Relaxed structures: MoRh2

In MoRh2, every Rh atom was replaced by Co, Ni, Ru or Ir. Each began in the structure of MoRh2, and the atoms and the lattice relaxed within its symmetry.

MoRh2 (Cmcm), relaxed in LDA (VASP):
{"group": "Cmcm", "cell": {"a": 2.713, "b": 14.08, "c": 4.318}, "sites": [["Mo", "4c", 0, 0.1118, 0.75], ["Rh", "4c", 0, 0.2233, 0.25], ["Rh", "4c", 0, 0.4445, 0.75]]}

MoRh2 (Cmcm), relaxed in OFR2 (VASP):
{"group": "Cmcm", "cell": {"a": 2.731, "b": 14.171, "c": 4.348}, "sites": [["Mo", "4c", 0, 0.1119, 0.75], ["Rh", "4c", 0, 0.2235, 0.25], ["Rh", "4c", 0, 0.4445, 0.75]]}

MoRh2 (Cmcm), relaxed in r2SCAN+rVV10 (our DFT code):
{"group": "Cmcm", "cell": {"a": 2.734, "b": 14.176, "c": 4.353}, "sites": [["Mo", "4c", 0, 0.1119, 0.75], ["Rh", "4c", 0, 0.2236, 0.25], ["Rh", "4c", 0, 0.4445, 0.75]]}

MoRh2 (Cmcm), relaxed in HSE06 (our DFT code):
{"group": "Cmcm", "cell": {"a": 2.725, "b": 14.131, "c": 4.337}, "sites": [["Mo", "4c", 0, 0.1121, 0.75], ["Rh", "4c", 0, 0.224, 0.25], ["Rh", "4c", 0, 0.4448, 0.75]]}

MoRh2 (Cmcm), relaxed in HISS+SOC (our DFT code):
{"group": "Cmcm", "cell": {"a": 2.715, "b": 14.075, "c": 4.327}, "sites": [["Mo", "4c", 0, 0.1121, 0.75], ["Rh", "4c", 0, 0.2241, 0.25], ["Rh", "4c", 0, 0.4449, 0.75]]}

MoCo2 (Cmcm), relaxed in r2SCAN+rVV10 (our DFT code):
{"group": "Cmcm", "cell": {"a": 2.588, "b": 13.222, "c": 4.091}, "sites": [["Co", "4c", 0, 0.2215, 0.25], ["Co", "4c", 0, 0.4434, 0.75], ["Mo", "4c", 0, 0.1112, 0.75]]}

MoCo2 (Cmcm), relaxed in HSE06 (our DFT code):
{"group": "Cmcm", "cell": {"a": 2.609, "b": 13.092, "c": 4.06}, "sites": [["Co", "4c", 0, 0.2235, 0.25], ["Co", "4c", 0, 0.4441, 0.75], ["Mo", "4c", 0, 0.1119, 0.75]]}

MoCo2 (Cmcm), relaxed in HISS+SOC (our DFT code):
{"group": "Cmcm", "cell": {"a": 2.532, "b": 13.612, "c": 4.157}, "sites": [["Co", "4c", 0, 0.2162, 0.25], ["Co", "4c", 0, 0.448, 0.75], ["Mo", "4c", 0, 0.1061, 0.75]]}

MoNi2 (Cmcm), relaxed in r2SCAN (our DFT code):
{"group": "Cmcm", "cell": {"a": 2.572, "b": 13.497, "c": 4.157}, "sites": [["Mo", "4c", 0, 0.1135, 0.75], ["Ni", "4c", 0, 0.2183, 0.25], ["Ni", "4c", 0, 0.4479, 0.75]]}

MoNi2 (Cmcm), relaxed in PBEsol (our DFT code):
{"group": "Cmcm", "cell": {"a": 2.567, "b": 13.435, "c": 4.138}, "sites": [["Mo", "4c", 0, 0.1133, 0.75], ["Ni", "4c", 0, 0.2186, 0.25], ["Ni", "4c", 0, 0.4477, 0.75]]}

MoNi2 (Cmcm), relaxed in LDA (VASP):
{"group": "Cmcm", "cell": {"a": 2.552, "b": 13.327, "c": 4.104}, "sites": [["Mo", "4c", 0, 0.1134, 0.75], ["Ni", "4c", 0, 0.2186, 0.25], ["Ni", "4c", 0, 0.4477, 0.75]]}

MoNi2 (Cmcm), relaxed in OFR2 (VASP):
{"group": "Cmcm", "cell": {"a": 2.569, "b": 13.448, "c": 4.145}, "sites": [["Mo", "4c", 0, 0.1134, 0.75], ["Ni", "4c", 0, 0.2185, 0.25], ["Ni", "4c", 0, 0.4477, 0.75]]}

MoNi2 (Cmcm), relaxed in r2SCAN+rVV10 (our DFT code):
{"group": "Cmcm", "cell": {"a": 2.565, "b": 13.455, "c": 4.146}, "sites": [["Mo", "4c", 0, 0.1134, 0.75], ["Ni", "4c", 0, 0.2183, 0.25], ["Ni", "4c", 0, 0.4478, 0.75]]}

MoNi2 (Cmcm), relaxed in HSE06 (our DFT code):
{"group": "Cmcm", "cell": {"a": 2.565, "b": 13.431, "c": 4.135}, "sites": [["Mo", "4c", 0, 0.1137, 0.75], ["Ni", "4c", 0, 0.2184, 0.25], ["Ni", "4c", 0, 0.4482, 0.75]]}

MoNi2 (Cmcm), relaxed in HISS+SOC (our DFT code):
{"group": "Cmcm", "cell": {"a": 2.555, "b": 13.353, "c": 4.12}, "sites": [["Mo", "4c", 0, 0.1135, 0.75], ["Ni", "4c", 0, 0.2183, 0.25], ["Ni", "4c", 0, 0.4483, 0.75]]}

MoRu2 (Cmcm), relaxed in r2SCAN (our DFT code):
{"group": "Cmcm", "cell": {"a": 2.752, "b": 14.193, "c": 4.359}, "sites": [["Mo", "4c", 0, 0.1095, 0.75], ["Ru", "4c", 0, 0.2228, 0.25], ["Ru", "4c", 0, 0.4401, 0.75]]}

MoRu2 (Cmcm), relaxed in PBEsol (our DFT code):
{"group": "Cmcm", "cell": {"a": 2.735, "b": 14.138, "c": 4.338}, "sites": [["Mo", "4c", 0, 0.1099, 0.75], ["Ru", "4c", 0, 0.2226, 0.25], ["Ru", "4c", 0, 0.4407, 0.75]]}

MoRu2 (Cmcm), relaxed in r2SCAN+rVV10 (our DFT code):
{"group": "Cmcm", "cell": {"a": 2.745, "b": 14.157, "c": 4.349}, "sites": [["Mo", "4c", 0, 0.1095, 0.75], ["Ru", "4c", 0, 0.2228, 0.25], ["Ru", "4c", 0, 0.4402, 0.75]]}

MoRu2 (Cmcm), relaxed in HSE06 (our DFT code):
{"group": "Cmcm", "cell": {"a": 2.736, "b": 14.109, "c": 4.325}, "sites": [["Mo", "4c", 0, 0.1092, 0.75], ["Ru", "4c", 0, 0.2228, 0.25], ["Ru", "4c", 0, 0.4393, 0.75]]}

MoRu2 (Cmcm), relaxed in HISS+SOC (our DFT code):
{"group": "Cmcm", "cell": {"a": 2.731, "b": 14.023, "c": 4.317}, "sites": [["Mo", "4c", 0, 0.1083, 0.75], ["Ru", "4c", 0, 0.2234, 0.25], ["Ru", "4c", 0, 0.4388, 0.75]]}

MoIr2 (Cmcm), relaxed in r2SCAN+rVV10 (our DFT code):
{"group": "Cmcm", "cell": {"a": 2.753, "b": 14.337, "c": 4.378}, "sites": [["Ir", "4c", 0, 0.2238, 0.25], ["Ir", "4c", 0, 0.444, 0.75], ["Mo", "4c", 0, 0.1112, 0.75]]}

MoIr2 (Cmcm), relaxed in HSE06 (our DFT code):
{"group": "Cmcm", "cell": {"a": 2.742, "b": 14.312, "c": 4.364}, "sites": [["Ir", "4c", 0, 0.2237, 0.25], ["Ir", "4c", 0, 0.4442, 0.75], ["Mo", "4c", 0, 0.1112, 0.75]]}

MoIr2 (Cmcm), relaxed in HISS+SOC (our DFT code):
{"group": "Cmcm", "cell": {"a": 2.731, "b": 14.269, "c": 4.349}, "sites": [["Ir", "4c", 0, 0.2239, 0.25], ["Ir", "4c", 0, 0.4441, 0.75], ["Mo", "4c", 0, 0.1112, 0.75]]}

MoNi2 (Cmcm), held on the lattice of MoRh2, relaxed in r2SCAN (our DFT code):
{"group": "Cmcm", "cell": {"a": 2.742, "b": 14.212, "c": 4.364}, "sites": [["Mo", "4c", 0, 0.1128, 0.75], ["Ni", "4c", 0, 0.2187, 0.25], ["Ni", "4c", 0, 0.4491, 0.75]]}

MoNi2 (Cmcm), held on the lattice of MoRh2, relaxed in PBEsol (our DFT code):
{"group": "Cmcm", "cell": {"a": 2.727, "b": 14.148, "c": 4.341}, "sites": [["Mo", "4c", 0, 0.1129, 0.75], ["Ni", "4c", 0, 0.2191, 0.25], ["Ni", "4c", 0, 0.4488, 0.75]]}

MoNi2 (Cmcm), held on the lattice of MoRh2, relaxed in r2SCAN+rVV10 (our DFT code):
{"group": "Cmcm", "cell": {"a": 2.734, "b": 14.176, "c": 4.353}, "sites": [["Mo", "4c", 0, 0.1129, 0.75], ["Ni", "4c", 0, 0.2187, 0.25], ["Ni", "4c", 0, 0.4489, 0.75]]}

MoNi2 (Cmcm), held on the lattice of MoRh2, relaxed in HSE06 (our DFT code):
{"group": "Cmcm", "cell": {"a": 2.725, "b": 14.13, "c": 4.337}, "sites": [["Mo", "4c", 0, 0.1127, 0.75], ["Ni", "4c", 0, 0.2189, 0.25], ["Ni", "4c", 0, 0.4494, 0.75]]}

MoNi2 (Cmcm), held on the lattice of MoRh2, relaxed in HISS+SOC (our DFT code):
{"group": "Cmcm", "cell": {"a": 2.715, "b": 14.074, "c": 4.328}, "sites": [["Mo", "4c", 0, 0.112, 0.75], ["Ni", "4c", 0, 0.2179, 0.25], ["Ni", "4c", 0, 0.4496, 0.75]]}
